Relaxed structures: Mg2ZnO3

One point defect at a time was put into Mg2ZnO3: O vacancy (site 2 of 4); Mg vacancy (site 1 of 2). The perfect cell has 24 atoms. Its lattice was held, and the atoms relaxed.

Mg2ZnO3 (P-1), relaxed in PBEsol (VASP):
{"group": "P-1", "cell": {"a": 2.995, "b": 5.181, "c": 7.911, "alpha": 109.05, "beta": 100.91, "gamma": 90.0}, "sites": [["Mg", "2i", 0.0826, 0.2498, 0.1652], ["Mg", "2i", 0.2485, 0.7484, 0.4969], ["O", "1c", 0, 0.5, 0], ["O", "1d", 0.5, 0, 0], ["O", "2i", 0.1692, 0.0074, 0.3385], ["O", "2i", 0.3328, 0.504, 0.6656], ["Zn", "2i", 0.4151, 0.2479, 0.8302]]}

A neutral O vacancy (site 2 of 4) in Mg2ZnO3 (P-1), 24-atom cell, relaxed in PBEsol (VASP):
23
Lattice="-1.7243 -2.9947 4.886 1.7243 -2.9947 -4.886 7.7683 -1.4973 0.0032" pbc="T T T"
Mg 5.197 -4.456 -3.716
Mg 2.565 -3.01 -3.668
O 3.51 -4.5 -2.481
O 0.889 -2.982 -2.439
O 6.049 -2.995 -2.441
Zn 1.738 -4.485 -1.238
Mg 4.329 -2.994 -1.239
Zn 1.749 -1.505 -1.22
Mg 6.954 -4.426 -1.146
O 5.17 -4.532 -0.103
O 5.169 -1.456 -0.104
O 2.614 -5.984 0.016
O 0.012 -4.491 -0.007
O 2.646 -3 0.018
O 0.046 -1.499 0.009
Zn 6.033 -5.986 1.197
Mg 3.467 -4.527 1.17
Mg 0.851 -2.98 1.214
Zn 5.68 -2.998 1.51
O 1.782 -4.483 2.399
O -0.834 -3.008 2.449
Mg 2.531 -2.994 3.649
Mg 5.232 -4.559 3.74

A neutral Mg vacancy (site 1 of 2) in Mg2ZnO3 (P-1), 24-atom cell, spin-polarized, relaxed in PBEsol (VASP):
23
Lattice="-1.7243 -2.9947 4.886 1.7243 -2.9947 -4.886 7.7683 -1.4973 0.0032" pbc="T T T"
Mg 5.268 -4.492 -3.594
Mg 2.638 -3.001 -3.638
O 0.942 -2.996 -2.508
O 6.017 -2.916 -2.526
O 3.489 -4.498 -2.433
Mg 4.351 -5.963 -1.237
Zn 1.666 -4.456 -1.205
Mg 4.376 -3.028 -1.231
Zn 1.689 -1.525 -1.201
O 2.596 -6.003 -0.009
O 5.086 -4.49 0.048
O 2.559 -2.992 -0.006
O 5.167 -1.503 -0.037
O 0.023 -4.569 0.098
O 0.03 -1.421 0.09
Zn 6.01 -5.979 1.198
Mg 3.428 -4.49 1.206
Mg 0.804 -2.99 1.182
Zn 6.01 -3.005 1.198
O 4.288 -3.071 2.358
O 1.727 -4.487 2.464
O -0.853 -2.984 2.479
Mg 5.18 -4.489 3.665
